Computed properties of LiBaAgHfS4 (P-42c)

LiBaAgHfS4 was built from NaBaAgSnS4 (I-4) by replacing Sn by Hf, then rearranging the Na and Ag atoms into a pattern of space group P-42c, then replacing Na by Li.

HSE06: hybrid DFT (VASP), gave the structure
r2SCAN: meta-GGA DFT (VASP), relaxed for itself
MACE-MPA-0: machine-learned potential, relaxed for itself

Computing times, on virtual CPUs of a shared Intel Xeon server
Method | k-points | One run
HSE06 (VASP) | 2×2×2 | 6.4 min on 12 CPUs
r2SCAN (VASP) | 4×4×3 | 5.3 min on 2 CPUs
MS1 (VASP) | 4×4×3 | 3 min on 4 CPUs
PBEsol0 (VASP) | 2×2×2 | 5.3 min on 8 CPUs
MACE-MPA-0 | n/a | under 1 s on 1 CPU
One run is the wall time to compute the 16-atom cell from scratch, at fixed geometry with those k-points, plus any analysis of its bands, orbitals and charges, which differs between methods. Semilocal runs correct the energies, forces and stresses of HSE06 (VASP) for a coarse k-mesh, and a single run's time leaves them out.

The formation energy's elemental references include the S8 molecule. Optical values are for the mean permittivity over polarisations, from direct transitions, broadened by 0.1 eV or more, and lack excitons, local fields and phonons. They have a k-mesh of their own (6×6×4), which can leave them a few per cent off. For HSE06 they come from its own bands, often on a coarser mesh. The onset of absorption is not the band gap. In tests on known crystals, it was typically 23% too low in PBEsol and 8% too low in r2SCAN, but 9% too high with the hybrid HSE06. In tests on transparent crystals, the index at 589 nm was typically 11% too high in PBEsol and 6% too high in r2SCAN, and 3 or 4% off with the hybrid HSE06. The HSE06 k-mesh is coarse, which can put its gap about 0.1 eV off.

Property | HSE06 | r2SCAN | MACE-MPA-0
Band gap (eV) | 2.81 | 2.14 | n/a
Formation energy (eV/atom) | −1.515 | −1.599 | −1.368
Volume per atom (Å³) | 24.53 | 24.47 | 25.04
Onset of strong absorption (10 per μm), in eV | 3.77 | 3.02 | n/a
Reflectance at 589 nm (%) | 16.0 | 19.5 | n/a
Refractive index at 589 nm | 2.33 | 2.58 | n/a

In HSE06 the gap is direct; the valence edge is mainly S p and Ag d; the conduction edge is mainly Hf d and Ag s.

At 0 K, MACE-MPA-0 finds a vibration that is very soft or unstable.

The crystal is tetragonal (P-42c). Its primitive cell in POSCAR format:
LiBaAgHfS4
1.0
-6.8403 0 0
0 -6.8403 0
0 0 8.3892
Li Ag S Hf Ba
2 2 8 2 2
Direct
0 0 0
0 0 0.5
0.5 0.5 0.5
0.5 0.5 0
0.194 0.7065 0.4153
0.7065 0.194 0.9153
0.806 0.7065 0.0847
0.2935 0.194 0.5847
0.2935 0.806 0.9153
0.806 0.2935 0.4153
0.7065 0.806 0.5847
0.194 0.2935 0.0847
0 0.5 0.25
0.5 0 0.75
0.5 0 0.25
0 0.5 0.75

Ba has 8 S at 3.21 to 3.41 Å; Li has 4 S at 2.51 Å; Hf has 4 S at 2.38 Å.